Relaxed structures: TiMoN

In TiMoN, every Mo atom was replaced by Cr, Ta or W. Each began in the structure of TiMoN, and the atoms and the lattice relaxed within its symmetry.

TiTaN (Cmmm), held on the lattice of TiMoN, relaxed in PBE (VASP):
{"group": "Cmmm", "cell": {"a": 6.943, "b": 7.154, "c": 2.983}, "sites": [["N", "2a", 0, 0, 0], ["N", "2c", 0, 0.5, 0.5], ["Ta", "4j", 0, 0.2117, 0.5], ["Ti", "4g", 0.205, 0.5, 0]]}
